Relaxed structures: Zn4Cd6SeSTe8

Biaxial strain was applied to Zn4Cd6SeSTe8 in the (001) plane. Positive strain is tensile. Indices refer to the conventional cell of the ordered crystal (P1). The atoms and the rest of the lattice relaxed, so that the only stress is the imposed one.

Zn4Cd6SeSTe8 (P1), relaxed in r2SCAN (VASP):
20
Lattice="-7.6528 0.0003 -0.002 -2.5617 8.4775 0.0009 -1.2873 -2.7033 -9.4752" pbc="T T T"
Zn -10.159 1.568 -9.41
Zn -11.452 5.791 -9.413
Te -8.993 -0.409 -8.031
Te -10.26 3.849 -8.026
Cd -6.322 0.337 -7.387
Cd -7.624 4.696 -7.392
S -5.013 -1.518 -6.119
Se -6.312 2.716 -6.121
Zn -2.779 -0.85 -5.812
Zn -3.982 3.419 -5.778
Te -2.675 1.483 -4.51
Te -3.944 5.757 -4.503
Cd -8.922 6.562 -3.951
Cd -7.686 2.295 -3.874
Te -6.434 0.353 -2.282
Te -7.726 4.618 -2.292
Cd -3.766 1.182 -1.936
Cd -5.047 5.408 -1.927
Te -3.698 3.504 -0.364
Te -4.988 7.75 -0.375

Zn4Cd6SeSTe8 (P1), -1% biaxial strain in the (001) plane, relaxed in r2SCAN (VASP):
20
Lattice="-7.576 0.0003 -0.0317 -2.5359 8.393 0.001 -1.3117 -2.6877 -9.5854" pbc="T T T"
Zn -10.093 1.544 -9.551
Zn -11.375 5.721 -9.552
Te -8.941 -0.415 -8.153
Te -10.195 3.799 -8.146
Cd -6.286 0.325 -7.495
Cd -7.574 4.641 -7.499
S -4.992 -1.511 -6.204
Se -6.28 2.679 -6.203
Zn -2.768 -0.847 -5.888
Zn -3.961 3.377 -5.854
Te -2.666 1.462 -4.564
Te -3.921 5.694 -4.56
Cd -8.837 6.496 -4.02
Cd -7.614 2.27 -3.938
Te -6.383 0.344 -2.323
Te -7.663 4.57 -2.335
Cd -3.726 1.171 -1.979
Cd -4.992 5.355 -1.973
Te -3.671 3.467 -0.377
Te -4.951 7.668 -0.388

Zn4Cd6SeSTe8 (P1), -1% biaxial strain in the (001) plane, relaxed in PBEsol (VASP):
20
Lattice="-7.5135 0 -0.0301 -2.5147 8.3238 -0.0002 -1.2992 -2.6638 -9.498" pbc="T T T"
Zn -10 1.526 -9.458
Zn -11.276 5.671 -9.466
Te -8.864 -0.417 -8.073
Te -10.108 3.767 -8.071
Cd -6.234 0.323 -7.427
Cd -7.513 4.606 -7.434
Se -6.23 2.659 -6.15
S -4.96 -1.5 -6.15
Zn -2.753 -0.839 -5.833
Zn -3.925 3.361 -5.798
Te -2.64 1.454 -4.524
Te -3.885 5.656 -4.513
Cd -8.762 6.445 -3.983
Cd -7.55 2.252 -3.903
Te -6.326 0.343 -2.304
Te -7.599 4.532 -2.315
Cd -3.692 1.163 -1.963
Cd -4.952 5.308 -1.953
Te -3.64 3.436 -0.372
Te -4.912 7.604 -0.388

Zn4Cd6SeSTe8 (P1), -0.5% biaxial strain in the (001) plane, relaxed in r2SCAN (VASP):
20
Lattice="-7.6143 0.0003 -0.0171 -2.5487 8.4354 0.0009 -1.2998 -2.6956 -9.5303" pbc="T T T"
Zn -10.127 1.557 -9.482
Zn -11.413 5.756 -9.483
Te -8.967 -0.412 -8.093
Te -10.228 3.824 -8.086
Cd -6.304 0.331 -7.441
Cd -7.6 4.669 -7.445
S -5.002 -1.514 -6.162
Se -6.296 2.698 -6.162
Zn -2.772 -0.848 -5.85
Zn -3.971 3.397 -5.815
Te -2.67 1.472 -4.536
Te -3.932 5.726 -4.531
Cd -8.88 6.53 -3.987
Cd -7.65 2.283 -3.906
Te -6.409 0.348 -2.303
Te -7.695 4.594 -2.314
Cd -3.747 1.176 -1.957
Cd -5.02 5.382 -1.95
Te -3.685 3.485 -0.371
Te -4.969 7.709 -0.382

Zn4Cd6SeSTe8 (P1), -0.5% biaxial strain in the (001) plane, relaxed in PBEsol (VASP):
20
Lattice="-7.5514 0 -0.0153 -2.5274 8.3658 -0.0001 -1.287 -2.6717 -9.4415" pbc="T T T"
Zn -10.033 1.538 -9.385
Zn -11.314 5.706 -9.394
Te -8.89 -0.414 -8.01
Te -10.139 3.791 -8.01
Cd -6.252 0.328 -7.373
Cd -7.538 4.633 -7.38
S -4.971 -1.504 -6.106
Se -6.247 2.677 -6.109
Zn -2.759 -0.842 -5.793
Zn -3.937 3.38 -5.759
Te -2.644 1.464 -4.496
Te -3.896 5.686 -4.485
Cd -7.585 2.264 -3.87
Cd -8.804 6.477 -3.947
Te -6.35 0.348 -2.283
Te -7.629 4.556 -2.293
Cd -3.712 1.169 -1.942
Cd -4.978 5.336 -1.931
Te -3.653 3.456 -0.366
Te -4.93 7.646 -0.381

Zn4Cd6SeSTe8 (P1), +0.5% biaxial strain in the (001) plane, relaxed in r2SCAN (VASP):
20
Lattice="-7.6908 0.0003 0.0137 -2.5743 8.5202 0.0002 -1.2745 -2.7103 -9.4188" pbc="T T T"
Zn -10.187 1.578 -9.336
Zn -11.489 5.824 -9.34
Te -9.017 -0.408 -7.965
Te -10.29 3.873 -7.965
Cd -6.338 0.344 -7.333
Cd -7.647 4.725 -7.339
S -5.025 -1.521 -6.075
Se -6.329 2.736 -6.08
Zn -2.789 -0.85 -5.771
Zn -3.996 3.445 -5.743
Te -2.682 1.497 -4.485
Te -3.955 5.791 -4.475
Cd -8.964 6.596 -3.914
Cd -7.722 2.308 -3.841
Te -6.458 0.359 -2.26
Te -7.756 4.642 -2.27
Cd -3.785 1.188 -1.916
Cd -5.071 5.434 -1.904
Te -3.707 3.522 -0.357
Te -5.007 7.791 -0.37

Zn4Cd6SeSTe8 (P1), +0.5% biaxial strain in the (001) plane, relaxed in PBEsol (VASP):
20
Lattice="-7.6273 0 0.0157 -2.5528 8.4499 0.0001 -1.2615 -2.6871 -9.3293" pbc="T T T"
Zn -10.095 1.563 -9.24
Zn -11.389 5.776 -9.25
Te -8.94 -0.407 -7.883
Te -10.202 3.841 -7.886
Cd -6.286 0.34 -7.264
Cd -7.585 4.689 -7.271
S -4.992 -1.51 -6.019
Se -6.279 2.713 -6.026
Zn -2.77 -0.846 -5.712
Zn -3.96 3.418 -5.684
Te -2.652 1.485 -4.441
Te -3.917 5.747 -4.428
Cd -8.888 6.543 -3.876
Cd -7.655 2.29 -3.803
Te -6.399 0.358 -2.241
Te -7.69 4.605 -2.249
Cd -3.752 1.181 -1.898
Cd -5.031 5.39 -1.885
Te -3.678 3.494 -0.353
Te -4.967 7.728 -0.368

Zn4Cd6SeSTe8 (P1), +1% biaxial strain in the (001) plane, relaxed in r2SCAN (VASP):
20
Lattice="-7.729 0.0003 0.0301 -2.5871 8.5626 0 -1.2609 -2.7175 -9.3626" pbc="T T T"
Zn -10.219 1.589 -9.261
Zn -11.527 5.859 -9.266
Te -9.042 -0.405 -7.9
Te -10.321 3.898 -7.903
Cd -6.353 0.351 -7.278
Cd -7.669 4.754 -7.285
S -5.036 -1.524 -6.031
Se -6.344 2.755 -6.038
Zn -2.796 -0.853 -5.73
Zn -4.008 3.47 -5.706
Te -2.686 1.51 -4.459
Te -3.965 5.825 -4.445
Cd -9.003 6.63 -3.877
Cd -7.756 2.32 -3.808
Te -6.483 0.365 -2.237
Te -7.787 4.666 -2.246
Cd -3.803 1.193 -1.897
Cd -5.097 5.46 -1.88
Te -3.72 3.54 -0.35
Te -5.026 7.832 -0.364

Zn4Cd6SeSTe8 (P1), +1% biaxial strain in the (001) plane, relaxed in PBEsol (VASP):
20
Lattice="-7.6653 0 0.0323 -2.5655 8.492 0.0002 -1.2476 -2.6945 -9.272" pbc="T T T"
Zn -10.125 1.576 -9.166
Zn -11.426 5.811 -9.176
Te -8.965 -0.403 -7.818
Te -10.232 3.867 -7.822
Cd -6.302 0.346 -7.208
Cd -7.607 4.717 -7.215
S -5.001 -1.513 -5.974
Se -6.295 2.731 -5.983
Zn -2.774 -0.848 -5.671
Zn -3.971 3.439 -5.646
Te -2.656 1.496 -4.413
Te -3.927 5.777 -4.399
Cd -7.69 2.303 -3.77
Cd -8.928 6.576 -3.839
Te -6.424 0.363 -2.218
Te -7.72 4.629 -2.226
Cd -3.772 1.187 -1.876
Cd -5.056 5.416 -1.861
Te -4.986 7.768 -0.361
Te -3.689 3.513 -0.345

Zn4Cd6SeSTe8 (P1), +1% biaxial strain in the (001) plane, other dimensions held, relaxed in r2SCAN (VASP):
20
Lattice="-7.729 0.0003 -0.0019 -2.5871 8.5626 0.0009 -1.3 -2.7303 -9.475" pbc="T T T"
Zn -10.257 1.573 -9.409
Zn -11.568 5.844 -9.412
Te -9.079 -0.418 -8.027
Te -10.356 3.885 -8.031
Cd -6.385 0.343 -7.386
Cd -7.7 4.744 -7.392
S -5.064 -1.532 -6.12
Se -6.37 2.747 -6.125
Zn -2.82 -0.859 -5.805
Zn -4.026 3.46 -5.78
Te -2.703 1.504 -4.512
Te -3.984 5.818 -4.502
Cd -7.767 2.317 -3.876
Cd -9.017 6.627 -3.945
Te -6.494 0.362 -2.287
Te -7.796 4.664 -2.297
Cd -3.808 1.193 -1.931
Cd -5.1 5.46 -1.917
Te -3.726 3.539 -0.366
Te -5.032 7.83 -0.379

Zn4Cd6SeSTe8 (P1), +1% biaxial strain in the (001) plane, other dimensions held, relaxed in PBEsol (VASP):
20
Lattice="-7.6653 0 0 -2.5655 8.492 0 -1.2871 -2.7063 -9.3852" pbc="T T T"
Zn -10.169 1.564 -9.313
Zn -11.467 5.798 -9.322
Te -9.001 -0.413 -7.948
Te -10.269 3.856 -7.95
Cd -6.332 0.338 -7.318
Cd -7.637 4.706 -7.324
S -5.028 -1.521 -6.065
Se -6.321 2.723 -6.07
Zn -2.797 -0.854 -5.749
Zn -3.991 3.432 -5.718
Te -2.673 1.49 -4.468
Te -3.945 5.773 -4.457
Cd -8.94 6.573 -3.909
Cd -7.7 2.299 -3.836
Te -6.435 0.358 -2.268
Te -7.731 4.627 -2.277
Cd -3.776 1.184 -1.913
Cd -5.061 5.416 -1.9
Te -3.697 3.511 -0.364
Te -4.992 7.766 -0.378
